Relaxed structures: MgHgGe2P4

A uniaxial stress strained MgHgGe2P4 along [001]. Positive strain is tensile. The atoms and the rest of the lattice relaxed, so that the only stress is the imposed one.

MgHgGe2P4 (I-4), relaxed in HSE06 (VASP):
{"group": "I-4", "cell": {"a": 5.728, "c": 10.771}, "sites": [["Ge", "2b", 0, 0, 0.5], ["Ge", "2c", 0, 0.5, 0.25], ["Hg", "2d", 0, 0.5, 0.75], ["Mg", "2a", 0, 0, 0], ["P", "8g", 0.2186, 0.253, 0.3767]]}

MgHgGe2P4 (I-4), relaxed in PBEsol+D3 (GPAW):
{"group": "I-4", "cell": {"a": 5.683, "c": 10.7}, "sites": [["Ge", "2b", 0, 0, 0.5], ["Ge", "2c", 0, 0.5, 0.25], ["Hg", "2d", 0, 0.5, 0.75], ["Mg", "2a", 0, 0, 0], ["P", "8g", 0.222, 0.2527, 0.3765]]}

MgHgGe2P4 (I-4), relaxed in TM (VASP):
{"group": "I-4", "cell": {"a": 5.746, "c": 10.617}, "sites": [["Ge", "2b", 0, 0, 0.5], ["Ge", "2c", 0, 0.5, 0.25], ["Hg", "2d", 0, 0.5, 0.75], ["Mg", "2a", 0, 0, 0], ["P", "8g", 0.2184, 0.2537, 0.3771]]}

MgHgGe2P4 (I-4), -2.4% uniaxial strain along [001], relaxed in HSE06 (VASP):
{"group": "I-4", "cell": {"a": 5.777, "c": 10.512}, "sites": [["Ge", "2b", 0, 0, 0.5], ["Ge", "2c", 0, 0.5, 0.25], ["Hg", "2d", 0, 0.5, 0.75], ["Mg", "2a", 0, 0, 0], ["P", "8g", 0.218, 0.2529, 0.377]]}

MgHgGe2P4 (I-4), -2.4% uniaxial strain along [001], relaxed in PBEsol (VASP):
{"group": "I-4", "cell": {"a": 5.767, "c": 10.501}, "sites": [["Ge", "2b", 0, 0, 0.5], ["Ge", "2c", 0, 0.5, 0.25], ["Hg", "2d", 0, 0.5, 0.75], ["Mg", "2a", 0, 0, 0], ["P", "8g", 0.2202, 0.252, 0.3766]]}

MgHgGe2P4 (I-4), -2.4% uniaxial strain along [001], relaxed in r2SCAN (VASP):
{"group": "I-4", "cell": {"a": 5.784, "c": 10.514}, "sites": [["Ge", "2b", 0, 0, 0.5], ["Ge", "2c", 0, 0.5, 0.25], ["Hg", "2d", 0, 0.5, 0.75], ["Mg", "2a", 0, 0, 0], ["P", "8g", 0.2184, 0.2532, 0.3771]]}

MgHgGe2P4 (I-4), -2.4% uniaxial strain along [001], relaxed in PBEsol+D3 (GPAW):
{"group": "I-4", "cell": {"a": 5.735, "c": 10.443}, "sites": [["Ge", "2b", 0, 0, 0.5], ["Ge", "2c", 0, 0.5, 0.25], ["Hg", "2d", 0, 0.5, 0.75], ["Mg", "2a", 0, 0, 0], ["P", "8g", 0.2214, 0.2525, 0.3769]]}

MgHgGe2P4 (I-4), -2.4% uniaxial strain along [001], relaxed in TM (VASP):
{"group": "I-4", "cell": {"a": 5.788, "c": 10.363}, "sites": [["Ge", "2b", 0, 0, 0.5], ["Ge", "2c", 0, 0.5, 0.25], ["Hg", "2d", 0, 0.5, 0.75], ["Mg", "2a", 0, 0, 0], ["P", "8g", 0.2179, 0.2536, 0.3774]]}

MgHgGe2P4 (I-4), -1.2% uniaxial strain along [001], relaxed in HSE06 (VASP):
{"group": "I-4", "cell": {"a": 5.752, "c": 10.642}, "sites": [["Ge", "2b", 0, 0, 0.5], ["Ge", "2c", 0, 0.5, 0.25], ["Hg", "2d", 0, 0.5, 0.75], ["Mg", "2a", 0, 0, 0], ["P", "8g", 0.2183, 0.253, 0.3768]]}

MgHgGe2P4 (I-4), -1.2% uniaxial strain along [001], relaxed in PBEsol (VASP):
{"group": "I-4", "cell": {"a": 5.742, "c": 10.63}, "sites": [["Ge", "2b", 0, 0, 0.5], ["Ge", "2c", 0, 0.5, 0.25], ["Hg", "2d", 0, 0.5, 0.75], ["Mg", "2a", 0, 0, 0], ["P", "8g", 0.2204, 0.252, 0.3764]]}

MgHgGe2P4 (I-4), -1.2% uniaxial strain along [001], relaxed in r2SCAN (VASP):
{"group": "I-4", "cell": {"a": 5.759, "c": 10.643}, "sites": [["Ge", "2b", 0, 0, 0.5], ["Ge", "2c", 0, 0.5, 0.25], ["Hg", "2d", 0, 0.5, 0.75], ["Mg", "2a", 0, 0, 0], ["P", "8g", 0.2187, 0.2532, 0.377]]}

MgHgGe2P4 (I-4), -1.2% uniaxial strain along [001], relaxed in PBEsol+D3 (GPAW):
{"group": "I-4", "cell": {"a": 5.709, "c": 10.571}, "sites": [["Ge", "2b", 0, 0, 0.5], ["Ge", "2c", 0, 0.5, 0.25], ["Hg", "2d", 0, 0.5, 0.75], ["Mg", "2a", 0, 0, 0], ["P", "8g", 0.2217, 0.2526, 0.3767]]}

MgHgGe2P4 (I-4), -1.2% uniaxial strain along [001], relaxed in TM (VASP):
{"group": "I-4", "cell": {"a": 5.762, "c": 10.49}, "sites": [["Ge", "2b", 0, 0, 0.5], ["Ge", "2c", 0, 0.5, 0.25], ["Hg", "2d", 0, 0.5, 0.75], ["Mg", "2a", 0, 0, 0], ["P", "8g", 0.2182, 0.2537, 0.3773]]}

MgHgGe2P4 (I-4), +1.2% uniaxial strain along [001], relaxed in HSE06 (VASP):
{"group": "I-4", "cell": {"a": 5.705, "c": 10.9}, "sites": [["Ge", "2b", 0, 0, 0.5], ["Ge", "2c", 0, 0.5, 0.25], ["Hg", "2d", 0, 0.5, 0.75], ["Mg", "2a", 0, 0, 0], ["P", "8g", 0.2189, 0.2531, 0.3765]]}

MgHgGe2P4 (I-4), +1.2% uniaxial strain along [001], relaxed in PBEsol (VASP):
{"group": "I-4", "cell": {"a": 5.694, "c": 10.888}, "sites": [["Ge", "2b", 0, 0, 0.5], ["Ge", "2c", 0, 0.5, 0.25], ["Hg", "2d", 0, 0.5, 0.75], ["Mg", "2a", 0, 0, 0], ["P", "8g", 0.221, 0.2522, 0.3761]]}

MgHgGe2P4 (I-4), +1.2% uniaxial strain along [001], relaxed in r2SCAN (VASP):
{"group": "I-4", "cell": {"a": 5.712, "c": 10.901}, "sites": [["Ge", "2b", 0, 0, 0.5], ["Ge", "2c", 0, 0.5, 0.25], ["Hg", "2d", 0, 0.5, 0.75], ["Mg", "2a", 0, 0, 0], ["P", "8g", 0.2193, 0.2534, 0.3766]]}

MgHgGe2P4 (I-4), +1.2% uniaxial strain along [001], relaxed in PBEsol+D3 (GPAW):
{"group": "I-4", "cell": {"a": 5.659, "c": 10.828}, "sites": [["Ge", "2b", 0, 0, 0.5], ["Ge", "2c", 0, 0.5, 0.25], ["Hg", "2d", 0, 0.5, 0.75], ["Mg", "2a", 0, 0, 0], ["P", "8g", 0.2222, 0.2527, 0.3764]]}

MgHgGe2P4 (I-4), +1.2% uniaxial strain along [001], relaxed in TM (VASP):
{"group": "I-4", "cell": {"a": 5.722, "c": 10.745}, "sites": [["Ge", "2b", 0, 0, 0.5], ["Ge", "2c", 0, 0.5, 0.25], ["Hg", "2d", 0, 0.5, 0.75], ["Mg", "2a", 0, 0, 0], ["P", "8g", 0.2187, 0.2537, 0.377]]}

MgHgGe2P4 (I-4), +2.4% uniaxial strain along [001], relaxed in HSE06 (VASP):
{"group": "I-4", "cell": {"a": 5.683, "c": 11.029}, "sites": [["Ge", "2b", 0, 0, 0.5], ["Ge", "2c", 0, 0.5, 0.25], ["Hg", "2d", 0, 0.5, 0.75], ["Mg", "2a", 0, 0, 0], ["P", "8g", 0.2191, 0.2532, 0.3764]]}

MgHgGe2P4 (I-4), +2.4% uniaxial strain along [001], relaxed in PBEsol (VASP):
{"group": "I-4", "cell": {"a": 5.67, "c": 11.017}, "sites": [["Ge", "2b", 0, 0, 0.5], ["Ge", "2c", 0, 0.5, 0.25], ["Hg", "2d", 0, 0.5, 0.75], ["Mg", "2a", 0, 0, 0], ["P", "8g", 0.2213, 0.2522, 0.376]]}

MgHgGe2P4 (I-4), +2.4% uniaxial strain along [001], relaxed in r2SCAN (VASP):
{"group": "I-4", "cell": {"a": 5.689, "c": 11.031}, "sites": [["Ge", "2b", 0, 0, 0.5], ["Ge", "2c", 0, 0.5, 0.25], ["Hg", "2d", 0, 0.5, 0.75], ["Mg", "2a", 0, 0, 0], ["P", "8g", 0.2196, 0.2534, 0.3765]]}

MgHgGe2P4 (I-4), +2.4% uniaxial strain along [001], relaxed in PBEsol+D3 (GPAW):
{"group": "I-4", "cell": {"a": 5.635, "c": 10.956}, "sites": [["Ge", "2b", 0, 0, 0.5], ["Ge", "2c", 0, 0.5, 0.25], ["Hg", "2d", 0, 0.5, 0.75], ["Mg", "2a", 0, 0, 0], ["P", "8g", 0.2225, 0.2528, 0.3762]]}

MgHgGe2P4 (I-4), +2.4% uniaxial strain along [001], relaxed in TM (VASP):
{"group": "I-4", "cell": {"a": 5.695, "c": 10.872}, "sites": [["Ge", "2b", 0, 0, 0.5], ["Ge", "2c", 0, 0.5, 0.25], ["Hg", "2d", 0, 0.5, 0.75], ["Mg", "2a", 0, 0, 0], ["P", "8g", 0.219, 0.2538, 0.3768]]}

MgHgGe2P4 (I-4), +2.4% uniaxial strain along [001], other dimensions held, relaxed in HSE06 (VASP):
{"group": "I-4", "cell": {"a": 5.728, "c": 11.029}, "sites": [["Ge", "2b", 0, 0, 0.5], ["Ge", "2c", 0, 0.5, 0.25], ["Hg", "2d", 0, 0.5, 0.75], ["Mg", "2a", 0, 0, 0], ["P", "8g", 0.2185, 0.253, 0.3764]]}

MgHgGe2P4 (I-4), +2.4% uniaxial strain along [001], other dimensions held, relaxed in PBEsol (VASP):
{"group": "I-4", "cell": {"a": 5.717, "c": 11.017}, "sites": [["Ge", "2b", 0, 0, 0.5], ["Ge", "2c", 0, 0.5, 0.25], ["Hg", "2d", 0, 0.5, 0.75], ["Mg", "2a", 0, 0, 0], ["P", "8g", 0.2208, 0.252, 0.3759]]}

MgHgGe2P4 (I-4), +2.4% uniaxial strain along [001], other dimensions held, relaxed in r2SCAN (VASP):
{"group": "I-4", "cell": {"a": 5.735, "c": 11.031}, "sites": [["Ge", "2b", 0, 0, 0.5], ["Ge", "2c", 0, 0.5, 0.25], ["Hg", "2d", 0, 0.5, 0.75], ["Mg", "2a", 0, 0, 0], ["P", "8g", 0.219, 0.2532, 0.3765]]}

MgHgGe2P4 (I-4), +2.4% uniaxial strain along [001], other dimensions held, relaxed in PBEsol+D3 (GPAW):
{"group": "I-4", "cell": {"a": 5.683, "c": 10.956}, "sites": [["Ge", "2b", 0, 0, 0.5], ["Ge", "2c", 0, 0.5, 0.25], ["Hg", "2d", 0, 0.5, 0.75], ["Mg", "2a", 0, 0, 0], ["P", "8g", 0.2219, 0.2525, 0.3762]]}

MgHgGe2P4 (I-4), +2.4% uniaxial strain along [001], other dimensions held, relaxed in TM (VASP):
{"group": "I-4", "cell": {"a": 5.746, "c": 10.872}, "sites": [["Ge", "2b", 0, 0, 0.5], ["Ge", "2c", 0, 0.5, 0.25], ["Hg", "2d", 0, 0.5, 0.75], ["Mg", "2a", 0, 0, 0], ["P", "8g", 0.2183, 0.2536, 0.3768]]}
